CsRbAgBi (Amm2)

CsRbAgBi was derived from CsRbAgSb (P21/m) by replacing Sb by Bi, then relaxing it anew from a structure of space group Amm2.

Structure relaxed by HSE06 in the program VASP. Relaxed separately: r2SCAN (VASP), the machine-learned potential PET-MAD-S 1.6 and SCAN (VASP).

Computing times, on virtual CPUs of a shared Intel Xeon server
Method | k-points | One run
HSE06 (VASP) | 2×2×2 | 6.4 min on 2 CPUs
r2SCAN (VASP) | 4×4×4 | 6.6 min on 1 CPU
SCAN (VASP) | 4×4×4 | 2.6 min on 4 CPUs
PET-MAD-S 1.6 | n/a | under 1 s on 1 CPU
One run is the wall time to compute the 8-atom cell from scratch, at fixed geometry with those k-points, plus any analysis of its bands, orbitals and charges, which differs between methods. Semilocal runs correct the energies, forces and stresses of HSE06 (VASP) for a coarse k-mesh, and a single run's time leaves them out.

Spin-orbit coupling is left out of the properties listed below, though the crystal holds Bi. The HSE06 k-mesh is coarse, which can put its gap about 0.1 eV off.

data_CsRbAgBi
_symmetry_space_group_name_H-M 'Amm2'
_symmetry_Int_Tables_number 38
_cell_length_a 6.864
_cell_length_b 11.567
_cell_length_c 8.698
_cell_angle_alpha 90
_cell_angle_beta 90
_cell_angle_gamma 90
loop_
_atom_site_label
_atom_site_fract_x
_atom_site_fract_y
_atom_site_fract_z
Rb1 0.5 0.1681 0.3122
Ag1 0.2468 0 0.6517
Bi1 0 0 0.3966
Bi2 0.5 0 0.9029
Cs1 0 0.1701 0.0011

Band gap (eV): HSE06 gives 1.16, r2SCAN gives 1.02, SCAN gives 0.86
Formation energy (eV/atom): HSE06 gives −0.379, r2SCAN gives −0.414, PET-MAD-S 1.6 gives −0.415, SCAN gives −0.391
Volume per atom (Å³): HSE06 gives 43.16, r2SCAN gives 42.40, PET-MAD-S 1.6 gives 41.85, SCAN gives 42.05
Bulk modulus (GPa): HSE06 gives 13, r2SCAN gives 14, PET-MAD-S 1.6 gives 15
Harmonic-mean electron mass (m_e): r2SCAN gives 0.210, SCAN gives 0.201
Harmonic-mean hole mass (m_e): r2SCAN gives 2.92, SCAN gives 2.15

In HSE06 the gap is nearly direct. VdW-DF3-opt2 in the program Quantum ESPRESSO disagrees on the band gap, giving 0.56 eV.

At 0 K, PBEsol in the program VASP finds a vibration that is very soft or unstable. In HSE06 another structure, of space group P21/m, lies 7 meV/atom lower.